Relaxed structures: BaBi4O6Cl2

One point defect at a time was put into BaBi4O6Cl2: O vacancy (next to 4 Bi); O vacancy (next to 2 Bi); Bi vacancy (site 1 of 2). The perfect cell has 26 atoms. Its lattice was held, and the atoms relaxed.

A neutral O vacancy (next to 4 Bi) in BaBi4O6Cl2 (I4/mmm), 26-atom cell, relaxed in r2SCAN+D3(BJ):
25
Lattice="-3.9361 3.9361 0 -3.9361 -3.9361 0 1.9681 1.9681 15.7249" pbc="T T T"
O -5.87 0.035 1.845
O -1.935 0.037 1.847
O -3.902 2.004 1.839
O -3.904 -1.931 1.852
Bi -1.932 -1.932 2.789
Bi -1.936 2.005 2.774
Cl 0.028 0.052 5.244
Cl -3.896 -0.005 5.259
Bi -2.217 1.939 6.552
Bi -2.245 -1.978 6.746
O -1.859 0.113 7.86
O -4.027 1.881 7.86
O -2.082 3.826 7.86
Bi -3.95 -0.273 8.974
Bi -3.969 3.691 9.168
Cl -1.977 -1.924 10.461
Cl -1.92 1.999 10.476
Bi -3.904 0.04 12.931
Bi 0.033 0.035 12.946
O -1.935 0.037 13.873
O -3.904 2.006 13.88
O 0.033 2.004 13.868
O -1.937 3.974 13.875
Ba -1.936 -1.93 15.723
Ba -1.934 2.003 15.722

A neutral O vacancy (next to 4 Bi) in BaBi4O6Cl2 (I4/mmm), 26-atom cell, relaxed in rVV10:
25
Lattice="-4.0135 4.0135 0 -4.0135 -4.0135 0 2.0068 2.0068 15.8027" pbc="T T T"
O -3.976 -1.966 1.849
O -5.981 0.039 1.844
O -1.969 0.041 1.845
O -3.975 2.047 1.838
Bi -1.966 -1.966 2.814
Bi -1.97 2.047 2.796
Cl -3.984 -0.04 5.233
Cl 0.021 0.076 5.222
Bi -2.256 1.974 6.57
Bi -2.285 -2.021 6.767
O -1.899 0.111 7.899
O -4.119 1.905 7.899
O -2.131 3.893 7.899
Bi -4.032 -0.274 9.031
Bi -4.05 3.768 9.227
Cl -2.05 -1.973 10.565
Cl -1.935 2.032 10.575
Bi -3.977 0.045 12.984
Bi 0.037 0.04 13.002
O 0.037 2.048 13.948
O -1.97 0.042 13.953
O -3.977 2.049 13.96
O -1.971 4.056 13.954
Ba -1.97 -1.965 15.8
Ba -1.968 2.047 15.8

A neutral O vacancy (next to 2 Bi) in BaBi4O6Cl2 (I4/mmm), 26-atom cell, relaxed in r2SCAN+D3(BJ):
25
Lattice="-3.9361 3.9361 0 -3.9361 -3.9361 0 1.9681 1.9681 15.7249" pbc="T T T"
O -2.159 -0.306 1.935
O -6.097 0.324 1.931
O -3.795 1.975 1.904
Bi -1.851 1.972 2.67
Bi -5.545 1.974 3.044
Cl -3.917 -0.07 5.214
Cl 0.02 0.078 5.215
Bi -1.949 1.972 6.45
Bi -5.897 1.972 6.66
O -3.909 -1.964 7.822
O -5.895 0.016 7.818
O -1.959 -0.008 7.818
O -3.936 1.972 7.817
Bi -3.92 0.008 9.015
Bi -3.921 3.936 9.015
Cl -1.979 -1.962 10.501
Cl -1.98 1.971 10.491
Bi -4.024 0.006 13.006
Bi -0.089 0.006 13.004
O -2.054 0.006 13.97
O -4.029 1.973 13.968
O -0.093 1.976 13.968
O -2.058 3.942 14.001
Ba -2.058 1.983 15.715
Ba 1.879 1.966 15.715

A neutral O vacancy (next to 2 Bi) in BaBi4O6Cl2 (I4/mmm), 26-atom cell, relaxed in rVV10:
25
Lattice="-4.0135 4.0135 0 -4.0135 -4.0135 0 2.0068 2.0068 15.8027" pbc="T T T"
O -2.152 -0.279 1.905
O -6.166 0.289 1.905
O -3.848 2.012 1.885
Bi -1.894 2.012 2.719
Bi -5.654 2.012 3.028
Cl -4.024 -0.073 5.19
Cl -0.01 0.085 5.19
Bi -2.017 2.013 6.532
Bi -2.031 -2.001 6.697
O -4.018 -2.001 7.881
O -6.039 0.015 7.875
O -2.026 -0.003 7.875
O -4.04 2.013 7.872
Bi -4.028 0.011 9.101
Bi -0.015 0.002 9.101
Cl -2.035 -2.001 10.602
Cl -2.037 2.011 10.596
Bi -4.075 0.005 13.049
Bi -0.067 0.005 13.05
O -2.069 0.005 14.044
O -4.081 2.009 14.03
O -0.067 2.015 14.031
O -2.072 4.019 14.067
Ba -2.069 2.024 15.761
Ba 1.944 2 15.761

A neutral Bi vacancy (site 1 of 2) in BaBi4O6Cl2 (I4/mmm), 26-atom cell, relaxed in r2SCAN+D3(BJ):
25
Lattice="-3.9361 3.9361 0 -3.9361 -3.9361 0 1.9681 1.9681 15.7249" pbc="T T T"
O -3.936 -1.965 1.809
O -5.901 0 1.809
O -1.972 0 1.809
O -3.936 1.965 1.809
Bi -1.968 -1.968 2.837
Bi -1.968 1.968 2.836
Cl 0 0 4.808
Cl -3.936 0 4.944
Bi -1.968 -1.968 6.868
Bi -1.968 1.968 6.868
O -1.867 0 7.878
O 0 1.867 7.878
O -3.936 2.069 7.878
O -2.069 3.936 7.878
Bi 0 0 9.033
Cl -1.968 -1.968 10.969
Cl -1.968 1.968 10.97
Bi -3.936 0 12.744
Bi 0 0 12.807
O -1.974 -0.001 13.816
O -3.937 1.963 13.816
O 0.001 1.974 13.816
O -1.963 3.937 13.816
Ba -1.968 -1.968 15.678
Ba -1.968 1.968 15.674

A neutral Bi vacancy (site 1 of 2) in BaBi4O6Cl2 (I4/mmm), 26-atom cell, relaxed in rVV10:
25
Lattice="-4.0135 4.0135 0 -4.0135 -4.0135 0 2.0068 2.0068 15.8027" pbc="T T T"
O -4.013 -2.002 1.809
O -6.016 0.001 1.809
O -2.011 -0.001 1.809
O -4.014 2.002 1.809
Bi -2.007 -2.007 2.877
Bi -2.007 2.007 2.875
Cl 0 0 4.817
Cl -4.014 0 4.963
Bi -2.007 -2.007 6.876
Bi -2.007 2.007 6.876
O -1.904 0 7.92
O 0 1.904 7.92
O -4.013 2.11 7.92
O -2.11 4.013 7.92
Bi 0 0 9.14
Cl -2.007 -2.007 10.999
Cl -2.007 2.007 11.001
Bi -4.014 0 12.768
Bi 0 0 12.86
O -2.015 -0.001 13.902
O -4.015 1.999 13.902
O 0.001 2.015 13.902
O -1.999 4.015 13.902
Ba -2.007 -2.007 15.758
Ba -2.007 2.007 15.753
